Relaxed structures: W3MoS6Te2

Biaxial strain was applied to W3MoS6Te2 in the (001) plane. Positive strain is tensile. Indices refer to the conventional cell of the ordered crystal (Pm). The atoms and the rest of the lattice relaxed, so that the only stress is the imposed one.

W3MoS6Te2 (Pm), relaxed in PBE+D3(BJ) (VASP):
{"group": "Pm", "cell": {"a": 5.569, "b": 3.239, "c": 12.833, "beta": 92.26}, "sites": [["Mo", "1a", 0.3051, 0, 0.2668], ["S", "1a", 0.3427, 0, 0.6107], ["S", "1a", 0.3653, 0, 0.8535], ["S", "1a", 0.6558, 0, 0.3841], ["S", "1b", 0.1346, 0.5, 0.1466], ["S", "1b", 0.1574, 0.5, 0.3889], ["S", "1b", 0.8446, 0.5, 0.6154], ["Te", "1a", 0.6277, 0, 0.1151], ["Te", "1b", 0.8711, 0.5, 0.8857], ["W", "1a", 0.6829, 0, 0.733], ["W", "1b", 0.194, 0.5, 0.7328], ["W", "1b", 0.8188, 0.5, 0.2674]]}

W3MoS6Te2 (Pm), -0.75% biaxial strain in the (001) plane, relaxed in r2SCAN+D3(BJ) (VASP):
{"group": "Pm", "cell": {"a": 5.565, "b": 3.235, "c": 13.188, "beta": 92.35}, "sites": [["Mo", "1a", 0.304, 0, 0.2677], ["S", "1a", 0.3436, 0, 0.6135], ["S", "1a", 0.3673, 0, 0.8485], ["S", "1a", 0.6551, 0, 0.3814], ["S", "1b", 0.1322, 0.5, 0.1514], ["S", "1b", 0.1561, 0.5, 0.3863], ["S", "1b", 0.8456, 0.5, 0.6182], ["Te", "1a", 0.6268, 0, 0.1206], ["Te", "1b", 0.8723, 0.5, 0.88], ["W", "1a", 0.6845, 0, 0.7321], ["W", "1b", 0.1951, 0.5, 0.7319], ["W", "1b", 0.8173, 0.5, 0.2683]]}

W3MoS6Te2 (Pm), -0.75% biaxial strain in the (001) plane, relaxed in PBE+D3(BJ) (VASP):
{"group": "Pm", "cell": {"a": 5.527, "b": 3.215, "c": 12.873, "beta": 92.3}, "sites": [["Mo", "1a", 0.3053, 0, 0.2669], ["S", "1a", 0.3429, 0, 0.6104], ["S", "1a", 0.3662, 0, 0.8536], ["S", "1a", 0.6556, 0, 0.3847], ["S", "1b", 0.1338, 0.5, 0.1466], ["S", "1b", 0.1573, 0.5, 0.3891], ["S", "1b", 0.8446, 0.5, 0.6148], ["Te", "1a", 0.6267, 0, 0.1147], ["Te", "1b", 0.872, 0.5, 0.8862], ["W", "1a", 0.684, 0, 0.7329], ["W", "1b", 0.1939, 0.5, 0.7327], ["W", "1b", 0.8177, 0.5, 0.2675]]}

W3MoS6Te2 (Pm), +0.75% biaxial strain in the (001) plane, relaxed in r2SCAN+D3(BJ) (VASP):
{"group": "Pm", "cell": {"a": 5.649, "b": 3.283, "c": 13.098, "beta": 92.24}, "sites": [["Mo", "1a", 0.3042, 0, 0.2674], ["S", "1a", 0.3428, 0, 0.6139], ["S", "1a", 0.365, 0, 0.8485], ["S", "1a", 0.656, 0, 0.3803], ["S", "1b", 0.1343, 0.5, 0.1514], ["S", "1b", 0.1566, 0.5, 0.3859], ["S", "1b", 0.8452, 0.5, 0.6193], ["Te", "1a", 0.6294, 0, 0.1212], ["Te", "1b", 0.8699, 0.5, 0.8794], ["W", "1a", 0.6818, 0, 0.7324], ["W", "1b", 0.1948, 0.5, 0.7322], ["W", "1b", 0.82, 0.5, 0.268]]}

W3MoS6Te2 (Pm), +0.75% biaxial strain in the (001) plane, relaxed in PBE+D3(BJ) (VASP):
{"group": "Pm", "cell": {"a": 5.611, "b": 3.264, "c": 12.794, "beta": 92.24}, "sites": [["Mo", "1a", 0.3049, 0, 0.2667], ["S", "1a", 0.3425, 0, 0.6109], ["S", "1a", 0.3646, 0, 0.8534], ["S", "1a", 0.6559, 0, 0.3835], ["S", "1b", 0.1351, 0.5, 0.1467], ["S", "1b", 0.1575, 0.5, 0.3886], ["S", "1b", 0.8446, 0.5, 0.6161], ["Te", "1a", 0.6285, 0, 0.1154], ["Te", "1b", 0.8704, 0.5, 0.8853], ["W", "1a", 0.682, 0, 0.7331], ["W", "1b", 0.1942, 0.5, 0.7329], ["W", "1b", 0.8197, 0.5, 0.2673]]}

W3MoS6Te2 (Pm), +1.5% biaxial strain in the (001) plane, relaxed in r2SCAN+D3(BJ) (VASP):
{"group": "Pm", "cell": {"a": 5.691, "b": 3.308, "c": 13.058, "beta": 92.21}, "sites": [["Mo", "1a", 0.3037, 0, 0.2674], ["S", "1a", 0.3428, 0, 0.614], ["S", "1a", 0.3646, 0, 0.8484], ["S", "1a", 0.6559, 0, 0.3799], ["S", "1b", 0.1345, 0.5, 0.1515], ["S", "1b", 0.1564, 0.5, 0.3858], ["S", "1b", 0.8454, 0.5, 0.6198], ["Te", "1a", 0.63, 0, 0.1217], ["Te", "1b", 0.8694, 0.5, 0.8789], ["W", "1a", 0.6811, 0, 0.7324], ["W", "1b", 0.1953, 0.5, 0.7322], ["W", "1b", 0.8207, 0.5, 0.268]]}

W3MoS6Te2 (Pm), +1.5% biaxial strain in the (001) plane, relaxed in PBE+D3(BJ) (VASP):
{"group": "Pm", "cell": {"a": 5.652, "b": 3.288, "c": 12.752, "beta": 92.17}, "sites": [["Mo", "1a", 0.3046, 0, 0.2665], ["S", "1a", 0.3425, 0, 0.6112], ["S", "1a", 0.3639, 0, 0.8534], ["S", "1a", 0.6559, 0, 0.3829], ["S", "1b", 0.1357, 0.5, 0.1467], ["S", "1b", 0.1573, 0.5, 0.3884], ["S", "1b", 0.8448, 0.5, 0.6167], ["Te", "1a", 0.6294, 0, 0.1157], ["Te", "1b", 0.8696, 0.5, 0.885], ["W", "1a", 0.6811, 0, 0.7333], ["W", "1b", 0.1945, 0.5, 0.7331], ["W", "1b", 0.8206, 0.5, 0.2671]]}

W3MoS6Te2 (Pm), +1.5% biaxial strain in the (001) plane, other dimensions held, relaxed in r2SCAN+D3(BJ) (VASP):
{"group": "Pm", "cell": {"a": 5.691, "b": 3.308, "c": 13.143, "beta": 92.33}, "sites": [["Mo", "1a", 0.3026, 0, 0.2675], ["S", "1a", 0.3434, 0, 0.6147], ["S", "1a", 0.3664, 0, 0.8476], ["S", "1a", 0.6553, 0, 0.3793], ["S", "1b", 0.1327, 0.5, 0.1523], ["S", "1b", 0.1558, 0.5, 0.3851], ["S", "1b", 0.8461, 0.5, 0.6204], ["Te", "1a", 0.6283, 0, 0.1225], ["Te", "1b", 0.8712, 0.5, 0.8781], ["W", "1a", 0.6823, 0, 0.7324], ["W", "1b", 0.1964, 0.5, 0.7322], ["W", "1b", 0.8195, 0.5, 0.2681]]}

W3MoS6Te2 (Pm), +1.5% biaxial strain in the (001) plane, other dimensions held, relaxed in PBE+D3(BJ) (VASP):
{"group": "Pm", "cell": {"a": 5.653, "b": 3.288, "c": 12.833, "beta": 92.3}, "sites": [["Mo", "1a", 0.3045, 0, 0.2666], ["S", "1a", 0.3422, 0, 0.6118], ["S", "1a", 0.3648, 0, 0.8526], ["S", "1a", 0.6562, 0, 0.3823], ["S", "1b", 0.1348, 0.5, 0.1475], ["S", "1b", 0.1577, 0.5, 0.3877], ["S", "1b", 0.8445, 0.5, 0.6173], ["Te", "1a", 0.6286, 0, 0.1165], ["Te", "1b", 0.8704, 0.5, 0.8842], ["W", "1a", 0.6814, 0, 0.7333], ["W", "1b", 0.1947, 0.5, 0.733], ["W", "1b", 0.8203, 0.5, 0.2672]]}
